Relaxed structures: BaCaZnBi2

In BaCaZnBi2, every Bi atom was replaced by P, As or Sb. Each began in the structure of BaCaZnBi2, and the atoms and the lattice relaxed within its symmetry.

BaCaZnBi2 (Cmc21), relaxed in PBEsol:
{"group": "Cmc2_1", "cell": {"a": 4.756, "b": 18.273, "c": 7.365}, "sites": [["Ba", "4a", 0, 0.203, 0.9914], ["Bi", "4a", 0, 0.1579, 0.4689], ["Bi", "4a", 0, 0.437, 0.4778], ["Ca", "4a", 0, 0.0119, 0.7074], ["Zn", "4a", 0, 0.4123, 0.8645]]}

BaCaZnAs2 (Cmc21), relaxed in r2SCAN:
{"group": "Cmc2_1", "cell": {"a": 4.346, "b": 17.292, "c": 7.11}, "sites": [["As", "4a", 0, 0.1575, 0.4526], ["As", "4a", 0, 0.4444, 0.4915], ["Ba", "4a", 0, 0.2018, 0.002], ["Ca", "4a", 0, 0.0232, 0.7021], ["Zn", "4a", 0, 0.4115, 0.8618]]}

BaCaZnAs2 (Cmc21), relaxed in PBEsol:
{"group": "Cmc2_1", "cell": {"a": 4.308, "b": 17.048, "c": 7.022}, "sites": [["As", "4a", 0, 0.1585, 0.4531], ["As", "4a", 0, 0.4436, 0.4899], ["Ba", "4a", 0, 0.2023, 0.0038], ["Ca", "4a", 0, 0.0232, 0.7018], ["Zn", "4a", 0, 0.4112, 0.8614]]}

BaCaZnSb2 (Cmc21), relaxed in PBEsol:
{"group": "Cmc2_1", "cell": {"a": 4.627, "b": 18.021, "c": 7.276}, "sites": [["Ba", "4a", 0, 0.2023, 0.9897], ["Ca", "4a", 0, 0.0155, 0.708], ["Sb", "4a", 0, 0.1575, 0.4624], ["Sb", "4a", 0, 0.44, 0.4854], ["Zn", "4a", 0, 0.4122, 0.8647]]}

BaCaZnSb2 (Cmc21), held on the lattice of BaCaZnBi2, relaxed in r2SCAN:
{"group": "Cmc2_1", "cell": {"a": 4.771, "b": 18.599, "c": 7.517}, "sites": [["Ba", "4a", 0, 0.2016, 0.9906], ["Ca", "4a", 0, 0.0163, 0.7086], ["Sb", "4a", 0, 0.1557, 0.459], ["Sb", "4a", 0, 0.4417, 0.4899], ["Zn", "4a", 0, 0.4133, 0.8621]]}

BaCaZnSb2 (Cmc21), held on the lattice of BaCaZnBi2, relaxed in PBEsol:
{"group": "Cmc2_1", "cell": {"a": 4.756, "b": 18.273, "c": 7.365}, "sites": [["Ba", "4a", 0, 0.2023, 0.9888], ["Ca", "4a", 0, 0.0145, 0.7092], ["Sb", "4a", 0, 0.156, 0.4603], ["Sb", "4a", 0, 0.4404, 0.4874], ["Zn", "4a", 0, 0.4131, 0.8644]]}
